Relaxed structures: SiC

Biaxial strain was applied to SiC in the (0001) plane. Positive strain is tensile. The atoms and the rest of the lattice relaxed, so that the only stress is the imposed one.

SiC (P3m1), -0.5% biaxial strain in the (0001) plane, relaxed in PBEsol:
{"group": "P3m1", "cell": {"a": 3.064, "c": 90.736}, "sites": [["C", "1a", 0, 0, 0.0209], ["C", "1a", 0, 0, 0.1042], ["C", "1a", 0, 0, 0.1875], ["C", "1a", 0, 0, 0.2709], ["C", "1a", 0, 0, 0.3542], ["C", "1a", 0, 0, 0.4375], ["C", "1a", 0, 0, 0.5208], ["C", "1a", 0, 0, 0.5764], ["C", "1a", 0, 0, 0.6874], ["C", "1a", 0, 0, 0.743], ["C", "1a", 0, 0, 0.8541], ["C", "1a", 0, 0, 0.9097], ["C", "1b", "1/3", "2/3", 0.0486], ["C", "1b", "1/3", "2/3", 0.1597], ["C", "1b", "1/3", "2/3", 0.2153], ["C", "1b", "1/3", "2/3", 0.3264], ["C", "1b", "1/3", "2/3", 0.3819], ["C", "1b", "1/3", "2/3", 0.493], ["C", "1b", "1/3", "2/3", 0.6041], ["C", "1b", "1/3", "2/3", 0.6597], ["C", "1b", "1/3", "2/3", 0.7708], ["C", "1b", "1/3", "2/3", 0.8264], ["C", "1b", "1/3", "2/3", 0.9374], ["C", "1b", "1/3", "2/3", 0.993], ["C", "1c", "2/3", "1/3", 0.0764], ["C", "1c", "2/3", "1/3", 0.1319], ["C", "1c", "2/3", "1/3", 0.243], ["C", "1c", "2/3", "1/3", 0.2986], ["C", "1c", "2/3", "1/3", 0.4097], ["C", "1c", "2/3", "1/3", 0.4653], ["C", "1c", "2/3", "1/3", 0.5486], ["C", "1c", "2/3", "1/3", 0.632], ["C", "1c", "2/3", "1/3", 0.7153], ["C", "1c", "2/3", "1/3", 0.7986], ["C", "1c", "2/3", "1/3", 0.882], ["C", "1c", "2/3", "1/3", 0.9653], ["Si", "1a", 0, 0, 0], ["Si", "1a", 0, 0, 0.0834], ["Si", "1a", 0, 0, 0.1667], ["Si", "1a", 0, 0, 0.25], ["Si", "1a", 0, 0, 0.3334], ["Si", "1a", 0, 0, 0.4167], ["Si", "1a", 0, 0, 0.5], ["Si", "1a", 0, 0, 0.5556], ["Si", "1a", 0, 0, 0.6666], ["Si", "1a", 0, 0, 0.7222], ["Si", "1a", 0, 0, 0.8333], ["Si", "1a", 0, 0, 0.8889], ["Si", "1b", "1/3", "2/3", 0.0278], ["Si", "1b", "1/3", "2/3", 0.1389], ["Si", "1b", "1/3", "2/3", 0.1945], ["Si", "1b", "1/3", "2/3", 0.3056], ["Si", "1b", "1/3", "2/3", 0.3611], ["Si", "1b", "1/3", "2/3", 0.4722], ["Si", "1b", "1/3", "2/3", 0.5833], ["Si", "1b", "1/3", "2/3", 0.6389], ["Si", "1b", "1/3", "2/3", 0.75], ["Si", "1b", "1/3", "2/3", 0.8056], ["Si", "1b", "1/3", "2/3", 0.9166], ["Si", "1b", "1/3", "2/3", 0.9722], ["Si", "1c", "2/3", "1/3", 0.0556], ["Si", "1c", "2/3", "1/3", 0.1111], ["Si", "1c", "2/3", "1/3", 0.2222], ["Si", "1c", "2/3", "1/3", 0.2778], ["Si", "1c", "2/3", "1/3", 0.3889], ["Si", "1c", "2/3", "1/3", 0.4445], ["Si", "1c", "2/3", "1/3", 0.5278], ["Si", "1c", "2/3", "1/3", 0.6111], ["Si", "1c", "2/3", "1/3", 0.6944], ["Si", "1c", "2/3", "1/3", 0.7778], ["Si", "1c", "2/3", "1/3", 0.8611], ["Si", "1c", "2/3", "1/3", 0.9444]]}

SiC (P3m1), +0.5% biaxial strain in the (0001) plane, relaxed in PBEsol:
{"group": "P3m1", "cell": {"a": 3.094, "c": 90.541}, "sites": [["C", "1a", 0, 0, 0.0209], ["C", "1a", 0, 0, 0.1043], ["C", "1a", 0, 0, 0.1876], ["C", "1a", 0, 0, 0.2709], ["C", "1a", 0, 0, 0.3543], ["C", "1a", 0, 0, 0.4376], ["C", "1a", 0, 0, 0.5208], ["C", "1a", 0, 0, 0.5764], ["C", "1a", 0, 0, 0.6875], ["C", "1a", 0, 0, 0.7431], ["C", "1a", 0, 0, 0.8541], ["C", "1a", 0, 0, 0.9097], ["C", "1b", "1/3", "2/3", 0.0486], ["C", "1b", "1/3", "2/3", 0.1597], ["C", "1b", "1/3", "2/3", 0.2153], ["C", "1b", "1/3", "2/3", 0.3264], ["C", "1b", "1/3", "2/3", 0.382], ["C", "1b", "1/3", "2/3", 0.4931], ["C", "1b", "1/3", "2/3", 0.6041], ["C", "1b", "1/3", "2/3", 0.6597], ["C", "1b", "1/3", "2/3", 0.7708], ["C", "1b", "1/3", "2/3", 0.8264], ["C", "1b", "1/3", "2/3", 0.9375], ["C", "1b", "1/3", "2/3", 0.9931], ["C", "1c", "2/3", "1/3", 0.0764], ["C", "1c", "2/3", "1/3", 0.132], ["C", "1c", "2/3", "1/3", 0.2431], ["C", "1c", "2/3", "1/3", 0.2986], ["C", "1c", "2/3", "1/3", 0.4097], ["C", "1c", "2/3", "1/3", 0.4653], ["C", "1c", "2/3", "1/3", 0.5487], ["C", "1c", "2/3", "1/3", 0.632], ["C", "1c", "2/3", "1/3", 0.7153], ["C", "1c", "2/3", "1/3", 0.7987], ["C", "1c", "2/3", "1/3", 0.882], ["C", "1c", "2/3", "1/3", 0.9653], ["Si", "1a", 0, 0, 0.0833], ["Si", "1a", 0, 0, 0.1667], ["Si", "1a", 0, 0, 0.25], ["Si", "1a", 0, 0, 0.3333], ["Si", "1a", 0, 0, 0.4167], ["Si", "1a", 0, 0, 0.4999], ["Si", "1a", 0, 0, 0.5555], ["Si", "1a", 0, 0, 0.6666], ["Si", "1a", 0, 0, 0.7222], ["Si", "1a", 0, 0, 0.8333], ["Si", "1a", 0, 0, 0.8889], ["Si", "1a", 0, 0, 0], ["Si", "1b", "1/3", "2/3", 0.0278], ["Si", "1b", "1/3", "2/3", 0.1389], ["Si", "1b", "1/3", "2/3", 0.1944], ["Si", "1b", "1/3", "2/3", 0.3055], ["Si", "1b", "1/3", "2/3", 0.3611], ["Si", "1b", "1/3", "2/3", 0.4722], ["Si", "1b", "1/3", "2/3", 0.5833], ["Si", "1b", "1/3", "2/3", 0.6389], ["Si", "1b", "1/3", "2/3", 0.7499], ["Si", "1b", "1/3", "2/3", 0.8055], ["Si", "1b", "1/3", "2/3", 0.9166], ["Si", "1b", "1/3", "2/3", 0.9722], ["Si", "1c", "2/3", "1/3", 0.0555], ["Si", "1c", "2/3", "1/3", 0.1111], ["Si", "1c", "2/3", "1/3", 0.2222], ["Si", "1c", "2/3", "1/3", 0.2778], ["Si", "1c", "2/3", "1/3", 0.3889], ["Si", "1c", "2/3", "1/3", 0.4444], ["Si", "1c", "2/3", "1/3", 0.5277], ["Si", "1c", "2/3", "1/3", 0.6111], ["Si", "1c", "2/3", "1/3", 0.6944], ["Si", "1c", "2/3", "1/3", 0.7777], ["Si", "1c", "2/3", "1/3", 0.8611], ["Si", "1c", "2/3", "1/3", 0.9444]]}

SiC (P3m1), +1% biaxial strain in the (0001) plane, relaxed in PBEsol:
{"group": "P3m1", "cell": {"a": 3.11, "c": 90.446}, "sites": [["C", "1a", 0, 0, 0.0209], ["C", "1a", 0, 0, 0.1043], ["C", "1a", 0, 0, 0.1876], ["C", "1a", 0, 0, 0.2709], ["C", "1a", 0, 0, 0.3543], ["C", "1a", 0, 0, 0.4376], ["C", "1a", 0, 0, 0.5208], ["C", "1a", 0, 0, 0.5764], ["C", "1a", 0, 0, 0.6875], ["C", "1a", 0, 0, 0.7431], ["C", "1a", 0, 0, 0.8542], ["C", "1a", 0, 0, 0.9097], ["C", "1b", "1/3", "2/3", 0.0487], ["C", "1b", "1/3", "2/3", 0.1597], ["C", "1b", "1/3", "2/3", 0.2153], ["C", "1b", "1/3", "2/3", 0.3264], ["C", "1b", "1/3", "2/3", 0.382], ["C", "1b", "1/3", "2/3", 0.4931], ["C", "1b", "1/3", "2/3", 0.6042], ["C", "1b", "1/3", "2/3", 0.6597], ["C", "1b", "1/3", "2/3", 0.7708], ["C", "1b", "1/3", "2/3", 0.8264], ["C", "1b", "1/3", "2/3", 0.9375], ["C", "1b", "1/3", "2/3", 0.9931], ["C", "1c", "2/3", "1/3", 0.0764], ["C", "1c", "2/3", "1/3", 0.132], ["C", "1c", "2/3", "1/3", 0.2431], ["C", "1c", "2/3", "1/3", 0.2987], ["C", "1c", "2/3", "1/3", 0.4097], ["C", "1c", "2/3", "1/3", 0.4653], ["C", "1c", "2/3", "1/3", 0.5487], ["C", "1c", "2/3", "1/3", 0.632], ["C", "1c", "2/3", "1/3", 0.7154], ["C", "1c", "2/3", "1/3", 0.7987], ["C", "1c", "2/3", "1/3", 0.882], ["C", "1c", "2/3", "1/3", 0.9654], ["Si", "1a", 0, 0, 0.0833], ["Si", "1a", 0, 0, 0.1666], ["Si", "1a", 0, 0, 0.25], ["Si", "1a", 0, 0, 0.3333], ["Si", "1a", 0, 0, 0.4166], ["Si", "1a", 0, 0, 0.4999], ["Si", "1a", 0, 0, 0.5555], ["Si", "1a", 0, 0, 0.6666], ["Si", "1a", 0, 0, 0.7222], ["Si", "1a", 0, 0, 0.8333], ["Si", "1a", 0, 0, 0.8888], ["Si", "1a", 0, 0, 0], ["Si", "1b", "1/3", "2/3", 0.0278], ["Si", "1b", "1/3", "2/3", 0.1388], ["Si", "1b", "1/3", "2/3", 0.1944], ["Si", "1b", "1/3", "2/3", 0.3055], ["Si", "1b", "1/3", "2/3", 0.3611], ["Si", "1b", "1/3", "2/3", 0.4722], ["Si", "1b", "1/3", "2/3", 0.5833], ["Si", "1b", "1/3", "2/3", 0.6388], ["Si", "1b", "1/3", "2/3", 0.7499], ["Si", "1b", "1/3", "2/3", 0.8055], ["Si", "1b", "1/3", "2/3", 0.9166], ["Si", "1b", "1/3", "2/3", 0.9722], ["Si", "1c", "2/3", "1/3", 0.0555], ["Si", "1c", "2/3", "1/3", 0.1111], ["Si", "1c", "2/3", "1/3", 0.2222], ["Si", "1c", "2/3", "1/3", 0.2778], ["Si", "1c", "2/3", "1/3", 0.3888], ["Si", "1c", "2/3", "1/3", 0.4444], ["Si", "1c", "2/3", "1/3", 0.5277], ["Si", "1c", "2/3", "1/3", 0.6111], ["Si", "1c", "2/3", "1/3", 0.6944], ["Si", "1c", "2/3", "1/3", 0.7777], ["Si", "1c", "2/3", "1/3", 0.8611], ["Si", "1c", "2/3", "1/3", 0.9444]]}

SiC (P3m1), +1% biaxial strain in the (0001) plane, relaxed in r2SCAN:
{"group": "P3m1", "cell": {"a": 3.109, "c": 90.483}, "sites": [["C", "1a", 0, 0, 0.0209], ["C", "1a", 0, 0, 0.1043], ["C", "1a", 0, 0, 0.1876], ["C", "1a", 0, 0, 0.2709], ["C", "1a", 0, 0, 0.3543], ["C", "1a", 0, 0, 0.4376], ["C", "1a", 0, 0, 0.5208], ["C", "1a", 0, 0, 0.5764], ["C", "1a", 0, 0, 0.6875], ["C", "1a", 0, 0, 0.7431], ["C", "1a", 0, 0, 0.8541], ["C", "1a", 0, 0, 0.9097], ["C", "1b", "1/3", "2/3", 0.0487], ["C", "1b", "1/3", "2/3", 0.1597], ["C", "1b", "1/3", "2/3", 0.2153], ["C", "1b", "1/3", "2/3", 0.3264], ["C", "1b", "1/3", "2/3", 0.382], ["C", "1b", "1/3", "2/3", 0.4931], ["C", "1b", "1/3", "2/3", 0.6041], ["C", "1b", "1/3", "2/3", 0.6597], ["C", "1b", "1/3", "2/3", 0.7708], ["C", "1b", "1/3", "2/3", 0.8264], ["C", "1b", "1/3", "2/3", 0.9375], ["C", "1b", "1/3", "2/3", 0.9931], ["C", "1c", "2/3", "1/3", 0.0764], ["C", "1c", "2/3", "1/3", 0.132], ["C", "1c", "2/3", "1/3", 0.2431], ["C", "1c", "2/3", "1/3", 0.2987], ["C", "1c", "2/3", "1/3", 0.4097], ["C", "1c", "2/3", "1/3", 0.4653], ["C", "1c", "2/3", "1/3", 0.5487], ["C", "1c", "2/3", "1/3", 0.632], ["C", "1c", "2/3", "1/3", 0.7153], ["C", "1c", "2/3", "1/3", 0.7987], ["C", "1c", "2/3", "1/3", 0.882], ["C", "1c", "2/3", "1/3", 0.9653], ["Si", "1a", 0, 0, 0.0833], ["Si", "1a", 0, 0, 0.1666], ["Si", "1a", 0, 0, 0.25], ["Si", "1a", 0, 0, 0.3333], ["Si", "1a", 0, 0, 0.4166], ["Si", "1a", 0, 0, 0.4999], ["Si", "1a", 0, 0, 0.5555], ["Si", "1a", 0, 0, 0.6666], ["Si", "1a", 0, 0, 0.7222], ["Si", "1a", 0, 0, 0.8333], ["Si", "1a", 0, 0, 0.8889], ["Si", "1a", 0, 0, 0], ["Si", "1b", "1/3", "2/3", 0.0278], ["Si", "1b", "1/3", "2/3", 0.1388], ["Si", "1b", "1/3", "2/3", 0.1944], ["Si", "1b", "1/3", "2/3", 0.3055], ["Si", "1b", "1/3", "2/3", 0.3611], ["Si", "1b", "1/3", "2/3", 0.4722], ["Si", "1b", "1/3", "2/3", 0.5833], ["Si", "1b", "1/3", "2/3", 0.6389], ["Si", "1b", "1/3", "2/3", 0.7499], ["Si", "1b", "1/3", "2/3", 0.8055], ["Si", "1b", "1/3", "2/3", 0.9166], ["Si", "1b", "1/3", "2/3", 0.9722], ["Si", "1c", "2/3", "1/3", 0.0555], ["Si", "1c", "2/3", "1/3", 0.1111], ["Si", "1c", "2/3", "1/3", 0.2222], ["Si", "1c", "2/3", "1/3", 0.2778], ["Si", "1c", "2/3", "1/3", 0.3888], ["Si", "1c", "2/3", "1/3", 0.4444], ["Si", "1c", "2/3", "1/3", 0.5277], ["Si", "1c", "2/3", "1/3", 0.6111], ["Si", "1c", "2/3", "1/3", 0.6944], ["Si", "1c", "2/3", "1/3", 0.7777], ["Si", "1c", "2/3", "1/3", 0.8611], ["Si", "1c", "2/3", "1/3", 0.9444]]}

SiC (P3m1), +1% biaxial strain in the (0001) plane, other dimensions held, relaxed in PBEsol:
{"group": "P3m1", "cell": {"a": 3.11, "c": 90.637}, "sites": [["C", "1a", 0, 0, 0.0209], ["C", "1a", 0, 0, 0.1043], ["C", "1a", 0, 0, 0.1876], ["C", "1a", 0, 0, 0.2709], ["C", "1a", 0, 0, 0.3543], ["C", "1a", 0, 0, 0.4376], ["C", "1a", 0, 0, 0.5208], ["C", "1a", 0, 0, 0.5764], ["C", "1a", 0, 0, 0.6875], ["C", "1a", 0, 0, 0.7431], ["C", "1a", 0, 0, 0.8542], ["C", "1a", 0, 0, 0.9097], ["C", "1b", "1/3", "2/3", 0.0487], ["C", "1b", "1/3", "2/3", 0.1597], ["C", "1b", "1/3", "2/3", 0.2153], ["C", "1b", "1/3", "2/3", 0.3264], ["C", "1b", "1/3", "2/3", 0.382], ["C", "1b", "1/3", "2/3", 0.4931], ["C", "1b", "1/3", "2/3", 0.6042], ["C", "1b", "1/3", "2/3", 0.6597], ["C", "1b", "1/3", "2/3", 0.7708], ["C", "1b", "1/3", "2/3", 0.8264], ["C", "1b", "1/3", "2/3", 0.9375], ["C", "1b", "1/3", "2/3", 0.9931], ["C", "1c", "2/3", "1/3", 0.0764], ["C", "1c", "2/3", "1/3", 0.132], ["C", "1c", "2/3", "1/3", 0.2431], ["C", "1c", "2/3", "1/3", 0.2987], ["C", "1c", "2/3", "1/3", 0.4097], ["C", "1c", "2/3", "1/3", 0.4653], ["C", "1c", "2/3", "1/3", 0.5487], ["C", "1c", "2/3", "1/3", 0.632], ["C", "1c", "2/3", "1/3", 0.7153], ["C", "1c", "2/3", "1/3", 0.7987], ["C", "1c", "2/3", "1/3", 0.882], ["C", "1c", "2/3", "1/3", 0.9653], ["Si", "1a", 0, 0, 0.0833], ["Si", "1a", 0, 0, 0.1666], ["Si", "1a", 0, 0, 0.25], ["Si", "1a", 0, 0, 0.3333], ["Si", "1a", 0, 0, 0.4166], ["Si", "1a", 0, 0, 0.4999], ["Si", "1a", 0, 0, 0.5555], ["Si", "1a", 0, 0, 0.6666], ["Si", "1a", 0, 0, 0.7222], ["Si", "1a", 0, 0, 0.8333], ["Si", "1a", 0, 0, 0.8889], ["Si", "1a", 0, 0, 0], ["Si", "1b", "1/3", "2/3", 0.0278], ["Si", "1b", "1/3", "2/3", 0.1388], ["Si", "1b", "1/3", "2/3", 0.1944], ["Si", "1b", "1/3", "2/3", 0.3055], ["Si", "1b", "1/3", "2/3", 0.3611], ["Si", "1b", "1/3", "2/3", 0.4722], ["Si", "1b", "1/3", "2/3", 0.5833], ["Si", "1b", "1/3", "2/3", 0.6389], ["Si", "1b", "1/3", "2/3", 0.7499], ["Si", "1b", "1/3", "2/3", 0.8055], ["Si", "1b", "1/3", "2/3", 0.9166], ["Si", "1b", "1/3", "2/3", 0.9722], ["Si", "1c", "2/3", "1/3", 0.0555], ["Si", "1c", "2/3", "1/3", 0.1111], ["Si", "1c", "2/3", "1/3", 0.2222], ["Si", "1c", "2/3", "1/3", 0.2778], ["Si", "1c", "2/3", "1/3", 0.3888], ["Si", "1c", "2/3", "1/3", 0.4444], ["Si", "1c", "2/3", "1/3", 0.5277], ["Si", "1c", "2/3", "1/3", 0.6111], ["Si", "1c", "2/3", "1/3", 0.6944], ["Si", "1c", "2/3", "1/3", 0.7777], ["Si", "1c", "2/3", "1/3", 0.8611], ["Si", "1c", "2/3", "1/3", 0.9444]]}
